Orthorhombic TaCoPtAl from first principles

This crystal was built from TiCoPtAl (Pmma; itself made from TiAl3 by substitution) by replacing Ti by Ta.

We optimised the atoms and lattice with plane-wave r2SCAN in VASP, keeping the symmetry. For comparison we relaxed it with the machine-learned potential MACE-MPA-0.

Computing times, on virtual CPUs of a shared Intel Xeon server
Method | k-points | One run
r2SCAN (VASP) | 7×10×7 | not given
r2SCAN (GPAW) | 7×10×7 | 3.3 min on 8 CPUs
v2-sregTM (VASP) | 7×10×7 | not given
MACE-MPA-0 | n/a | under 1 s on 1 CPU
PBEsol+DMFT (w2dynamics) | 10×6×6 | not given
One run is the wall time to compute the 8-atom cell from scratch, at fixed geometry with those k-points, plus any analysis of its bands, orbitals and charges, which differs between methods. DMFT's k-points and times are for primitive cells, which can have fewer atoms, and one run covers its bands and all the iterations of its loop.

A machine-learned potential finds that this structure, once disturbed, distorts and gains at least 24 meV per atom. The properties listed below are for a state with no moment on Co. The density of states is a broadened average over interpolated bands, and can be 20% or more from the value at the Fermi level itself. The k-mesh alone can make changes of about 3% in the density of states, so its trend here is hardly resolved. A review of the runs doubts the density of states, as the average over energy may be far from the value at the Fermi level itself, and can even change the other way.

Orthorhombic, Pmma (No. 51), with a = 5.578 Å, b = 3.648 Å, c = 5.618 Å
Al 2d (0, 1/2, 1/2)
Ta 2e (1/4, 0, 0.204)
Co 2b (0, 1/2, 0)
Pt 2e (1/4, 0, 0.727)

Property | Method and value
Formation energy (eV/atom) | r2SCAN gives −0.409, MACE-MPA-0 gives −0.476
Volume per atom (Å³) | r2SCAN gives 14.29, MACE-MPA-0 gives 14.43
Bulk modulus (GPa) | MACE-MPA-0 gives 216
Density of states within 0.4 eV of E_F (states/eV per atom) | r2SCAN gives 0.73

It has no band gap in r2SCAN, and the states at the Fermi level are mainly Co d and Ta d. Dynamical mean-field theory (PBEsol+DMFT in w2dynamics; U = 7.3 eV and J = 0.88 eV on Co d) describes the paramagnet at 600 K. Such results depend on U and J. The paramagnet is a Fermi liquid. It has a mass enhancement of 1.2 and no large unscreened d moment.

At 0 K, MACE-MPA-0 finds it unstable, with imaginary vibration in a supercell of 64 atoms (down to 48i cm⁻¹).